Relaxed structures: Sn3Ge3N8

Biaxial strain was applied to Sn3Ge3N8 in the (001) plane. Positive strain is tensile. Indices refer to the conventional cell of the ordered crystal (Pm). The atoms and the rest of the lattice relaxed, so that the only stress is the imposed one.

Sn3Ge3N8 (Pm), -0.75% biaxial strain in the (001) plane, relaxed in PBEsol (VASP):
{"group": "Pm", "cell": {"a": 8.094, "b": 3.23, "c": 8.347, "beta": 116.71}, "sites": [["Ge", "1a", 0.7664, 0, 0.1489], ["Ge", "1a", 0.8228, 0, 0.5643], ["Ge", "1b", 0.6037, 0.5, 0.7583], ["N", "1a", 0.0186, 0, 0.2838], ["N", "1a", 0.2378, 0, 0.9911], ["N", "1a", 0.6813, 0, 0.3198], ["N", "1a", 0.692, 0, 0.7015], ["N", "1b", 0.3526, 0.5, 0.6898], ["N", "1b", 0.3806, 0.5, 0.3801], ["N", "1b", 0.6918, 0.5, 0.0129], ["N", "1b", 0.9661, 0.5, 0.6172], ["Sn", "1a", 0.4094, 0, 0.2576], ["Sn", "1b", 0.1524, 0.5, 0.4286], ["Sn", "1b", 0.2243, 0.5, 0.8462]]}

Sn3Ge3N8 (Pm), -1.5% biaxial strain in the (001) plane, relaxed in PBEsol (VASP):
{"group": "Pm", "cell": {"a": 8.033, "b": 3.206, "c": 8.373, "beta": 116.44}, "sites": [["Ge", "1a", 0.7674, 0, 0.1485], ["Ge", "1a", 0.821, 0, 0.5608], ["Ge", "1b", 0.6057, 0.5, 0.7595], ["N", "1a", 0.0206, 0, 0.2832], ["N", "1a", 0.2328, 0, 0.9912], ["N", "1a", 0.6801, 0, 0.3179], ["N", "1a", 0.695, 0, 0.7028], ["N", "1b", 0.3534, 0.5, 0.6914], ["N", "1b", 0.3833, 0.5, 0.3838], ["N", "1b", 0.6923, 0.5, 0.0124], ["N", "1b", 0.9667, 0.5, 0.6142], ["Sn", "1a", 0.4062, 0, 0.2561], ["Sn", "1b", 0.1526, 0.5, 0.4317], ["Sn", "1b", 0.223, 0.5, 0.8464]]}

Sn3Ge3N8 (Pm), -2.25% biaxial strain in the (001) plane, relaxed in PBEsol (VASP):
{"group": "Pm", "cell": {"a": 7.972, "b": 3.181, "c": 8.401, "beta": 116.2}, "sites": [["Ge", "1a", 0.7683, 0, 0.1483], ["Ge", "1a", 0.819, 0, 0.5576], ["Ge", "1b", 0.6077, 0.5, 0.7611], ["N", "1a", 0.0226, 0, 0.2826], ["N", "1a", 0.2283, 0, 0.9912], ["N", "1a", 0.6789, 0, 0.3162], ["N", "1a", 0.698, 0, 0.7042], ["N", "1b", 0.3542, 0.5, 0.6927], ["N", "1b", 0.386, 0.5, 0.3871], ["N", "1b", 0.6925, 0.5, 0.0122], ["N", "1b", 0.9671, 0.5, 0.6117], ["Sn", "1a", 0.4028, 0, 0.2545], ["Sn", "1b", 0.1529, 0.5, 0.4345], ["Sn", "1b", 0.2216, 0.5, 0.8462]]}

Sn3Ge3N8 (Pm), -2.25% biaxial strain in the (001) plane, other dimensions held, relaxed in PBEsol (VASP):
{"group": "Pm", "cell": {"a": 7.972, "b": 3.181, "c": 8.282, "beta": 116.47}, "sites": [["Ge", "1a", 0.7672, 0, 0.1448], ["Ge", "1a", 0.8221, 0, 0.5593], ["Ge", "1b", 0.6047, 0.5, 0.7555], ["N", "1a", 0.0221, 0, 0.2787], ["N", "1a", 0.2238, 0, 0.9938], ["N", "1a", 0.6799, 0, 0.3155], ["N", "1a", 0.6983, 0, 0.7034], ["N", "1b", 0.3533, 0.5, 0.6933], ["N", "1b", 0.3889, 0.5, 0.3924], ["N", "1b", 0.6907, 0.5, 0.0096], ["N", "1b", 0.9688, 0.5, 0.6125], ["Sn", "1a", 0.4061, 0, 0.2588], ["Sn", "1b", 0.1507, 0.5, 0.4326], ["Sn", "1b", 0.2235, 0.5, 0.8498]]}
